Relaxed structures: Cd5HgS5Se

One point defect at a time was put into Cd5HgS5Se: Cd vacancy (next to 4 S); H interstitial. The perfect cell has 36 atoms. Its lattice was held, and the atoms relaxed.

A neutral Cd vacancy (next to 4 S) in Cd5HgS5Se (P31m), 36-atom cell, spin-polarized, relaxed in r2SCAN:
{"group": "R3", "cell": {"a": 12.59, "c": 20.497}, "sites": [["Cd", "3a", 0, 0, 0.5011], ["Cd", "3a", 0, 0, 0.8313], ["Cd", "9b", 0.0042, 0.3373, 0.8326], ["Cd", "9b", 0.1007, 0.2103, 0.9992], ["Cd", "9b", 0.1021, 0.2171, 0.3304], ["Cd", "9b", 0.1051, 0.2207, 0.6655], ["Hg", "9b", 0.0048, 0.6613, 0.8389], ["S", "3a", 0, 0, 0.0467], ["S", "3a", 0, 0, 0.3764], ["S", "3a", 0, 0, 0.7066], ["S", "9b", 0.0006, 0.3353, 0.7075], ["S", "9b", 0.1044, 0.2161, 0.2076], ["S", "9b", 0.1082, 0.2224, 0.5406], ["S", "9b", 0.1095, 0.2205, 0.8738], ["Se", "9b", 0, 0.668, 0.3739]]}

A neutral Cd vacancy (next to 4 S) in Cd5HgS5Se (P31m), 36-atom cell, spin-polarized, relaxed in PBEsol (doubtful):
{"group": "R3", "cell": {"a": 12.472, "c": 20.322}, "sites": [["Cd", "3a", 0, 0, 0.165], ["Cd", "3a", 0, 0, 0.834], ["Cd", "9b", 0.0013, 0.3289, 0.5], ["Cd", "9b", 0.1005, 0.2102, 0.3323], ["Cd", "9b", 0.102, 0.2172, 0.6621], ["Cd", "9b", 0.1051, 0.2209, 0.9993], ["Hg", "9b", 0.004, 0.6599, 0.1729], ["S", "3a", 0, 0, 0.0404], ["S", "3a", 0, 0, 0.381], ["S", "3a", 0, 0, 0.7093], ["S", "9b", 0.0001, 0.3353, 0.0412], ["S", "9b", 0.1023, 0.2109, 0.5396], ["S", "9b", 0.1082, 0.2223, 0.8743], ["S", "9b", 0.1099, 0.2212, 0.2071], ["Se", "9b", 0.0019, 0.6669, 0.3743]]}

A neutral H interstitial in Cd5HgS5Se (P31m), 36-atom cell, relaxed in r2SCAN:
37
Lattice="7.2686 0 6.8322 -3.6343 6.2948 6.8322 -3.6343 -6.2948 6.8322" pbc="T T T"
S -1.211 -2.14 2.583
S 2.459 -0.021 2.583
S -1.215 2.104 2.595
Hg 0.005 -0.009 3.379
Se 0.028 -0.049 6.056
Cd -1.24 2.149 6.687
Cd -1.249 -2.23 6.847
Cd 2.556 -0.033 6.847
S -1.45 2.512 9.259
S 2.425 -4.2 9.437
S -1.268 -2.305 9.366
S -4.771 -0.053 9.435
S 2.63 -0.055 9.366
S 2.431 4.105 9.435
H -0.784 1.358 9.653
Cd 0.026 -4.266 10.283
Cd 3.682 -2.156 10.283
Cd -3.607 -2.147 10.284
Hg 0.215 -0.372 10.266
Cd -3.768 2.069 10.332
Cd 3.662 2.05 10.284
Cd 0.092 4.297 10.332
S 0.034 -4.227 12.823
S -3.588 -2.105 12.818
S 3.644 -2.143 12.823
S -3.599 2.048 12.839
S 3.617 2.055 12.818
S 0.026 4.141 12.839
Se 0.027 -0.046 12.952
Cd 2.41 -4.175 13.716
Cd -1.223 -2.222 13.724
Cd 2.536 -0.051 13.724
Cd -4.759 -0.037 13.708
Cd -1.228 2.127 13.73
Cd 2.412 4.103 13.708
Hg 0.025 -0.043 16.983
Se 0.021 -0.037 19.669

A neutral H interstitial in Cd5HgS5Se (P31m), 36-atom cell, relaxed in PBEsol:
37
Lattice="7.2008 0 6.7739 -3.6004 6.2361 6.7739 -3.6004 -6.2361 6.7739" pbc="T T T"
S -1.202 -2.115 2.558
S 2.432 -0.016 2.558
S -1.204 2.086 2.57
Hg 0.005 -0.008 3.342
Se 0.028 -0.049 5.995
Cd -1.229 2.128 6.643
Cd -1.237 -2.208 6.786
Cd 2.531 -0.033 6.786
S -1.437 2.488 9.182
S -1.246 -2.264 9.288
S 2.584 -0.053 9.288
S 2.403 -4.162 9.352
S -4.73 -0.052 9.356
S 2.41 4.071 9.356
H -0.761 1.318 9.589
Cd 0.027 -4.223 10.193
Cd -3.573 -2.125 10.197
Cd 3.644 -2.135 10.193
Hg 0.218 -0.377 10.194
Cd 3.627 2.031 10.197
Cd -3.728 2.052 10.24
Cd 0.087 4.255 10.24
S 0.033 -4.188 12.711
S -3.553 -2.087 12.708
S 3.61 -2.123 12.711
S -3.568 2.029 12.727
S 3.584 2.034 12.708
S 0.027 4.104 12.727
Se 0.027 -0.047 12.837
Cd 2.387 -4.134 13.598
Cd -1.214 -2.205 13.612
Cd 2.517 -0.051 13.612
Cd -4.713 -0.038 13.59
Cd -1.219 2.112 13.609
Cd 2.39 4.063 13.59
Hg 0.023 -0.04 16.838
Se 0.021 -0.036 19.499
